Relaxed structures: PdSi3P4

In PdSi3P4, every Si atom was replaced by Ge, Sn or Pb. Each began in the structure of PdSi3P4, and the atoms and the lattice relaxed within its symmetry.

PdSi3P4 (I-42m), relaxed in PBEsol (GPAW):
{"group": "I-42m", "cell": {"a": 5.262, "c": 10.529}, "sites": [["P", "8i", 0.2464, 0.2464, 0.6236], ["Pd", "2a", 0, 0, 0], ["Si", "2b", 0, 0, 0.5], ["Si", "4d", 0, 0.5, 0.25]]}

PdSi3P4 (I-42m), relaxed in SG4 (VASP):
{"group": "I-42m", "cell": {"a": 5.234, "c": 10.479}, "sites": [["P", "8i", 0.2459, 0.2459, 0.6239], ["Pd", "2a", 0, 0, 0], ["Si", "2b", 0, 0, 0.5], ["Si", "4d", 0, 0.5, 0.25]]}

PdGe3P4 (I-42m), relaxed in PBEsol (GPAW):
{"group": "I-42m", "cell": {"a": 5.436, "c": 10.838}, "sites": [["Ge", "2b", 0, 0, 0.5], ["Ge", "4d", 0, 0.5, 0.25], ["P", "8i", 0.2455, 0.2455, 0.1198], ["Pd", "2a", 0, 0, 0]]}

PdGe3P4 (I-42m), relaxed in SG4 (VASP):
{"group": "I-42m", "cell": {"a": 5.403, "c": 10.769}, "sites": [["Ge", "2b", 0, 0, 0.5], ["Ge", "4d", 0, 0.5, 0.25], ["P", "8i", 0.2463, 0.2463, 0.1201], ["Pd", "2a", 0, 0, 0]]}

PdSn3P4 (I-42m), relaxed in PBEsol (GPAW):
{"group": "I-42m", "cell": {"a": 5.756, "c": 11.52}, "sites": [["P", "8i", 0.2333, 0.2333, 0.1153], ["Pd", "2a", 0, 0, 0], ["Sn", "2b", 0, 0, 0.5], ["Sn", "4d", 0, 0.5, 0.25]]}

PdSn3P4 (I-42m), relaxed in SG4 (VASP):
{"group": "I-42m", "cell": {"a": 5.737, "c": 11.491}, "sites": [["P", "8i", 0.2334, 0.2334, 0.1153], ["Pd", "2a", 0, 0, 0], ["Sn", "2b", 0, 0, 0.5], ["Sn", "4d", 0, 0.5, 0.25]]}

PdPb3P4 (I-42m), relaxed in PBEsol (GPAW):
{"group": "I-42m", "cell": {"a": 5.93, "c": 11.903}, "sites": [["P", "8i", 0.2248, 0.2248, 0.1124], ["Pb", "2b", 0, 0, 0.5], ["Pb", "4d", 0, 0.5, 0.25], ["Pd", "2a", 0, 0, 0]]}

PdPb3P4 (I-42m), relaxed in SG4 (VASP):
{"group": "I-42m", "cell": {"a": 5.917, "c": 11.885}, "sites": [["P", "8i", 0.2246, 0.2246, 0.1123], ["Pb", "2b", 0, 0, 0.5], ["Pb", "4d", 0, 0.5, 0.25], ["Pd", "2a", 0, 0, 0]]}

PdGe3P4 (I-42m), held on the lattice of PdSi3P4, relaxed in r2SCAN (VASP):
{"group": "I-42m", "cell": {"a": 5.259, "c": 10.529}, "sites": [["Ge", "2b", 0, 0, 0.5], ["Ge", "4d", 0, 0.5, 0.25], ["P", "8i", 0.2484, 0.2484, 0.1215], ["Pd", "2a", 0, 0, 0]]}

PdGe3P4 (I-42m), held on the lattice of PdSi3P4, relaxed in PBEsol (GPAW):
{"group": "I-42m", "cell": {"a": 5.262, "c": 10.529}, "sites": [["Ge", "2b", 0, 0, 0.5], ["Ge", "4d", 0, 0.5, 0.25], ["P", "8i", 0.2471, 0.2471, 0.1209], ["Pd", "2a", 0, 0, 0]]}

PdGe3P4 (I-42m), held on the lattice of PdSi3P4, relaxed in SG4 (VASP):
{"group": "I-42m", "cell": {"a": 5.234, "c": 10.479}, "sites": [["Ge", "2b", 0, 0, 0.5], ["Ge", "4d", 0, 0.5, 0.25], ["P", "8i", 0.248, 0.248, 0.1212], ["Pd", "2a", 0, 0, 0]]}
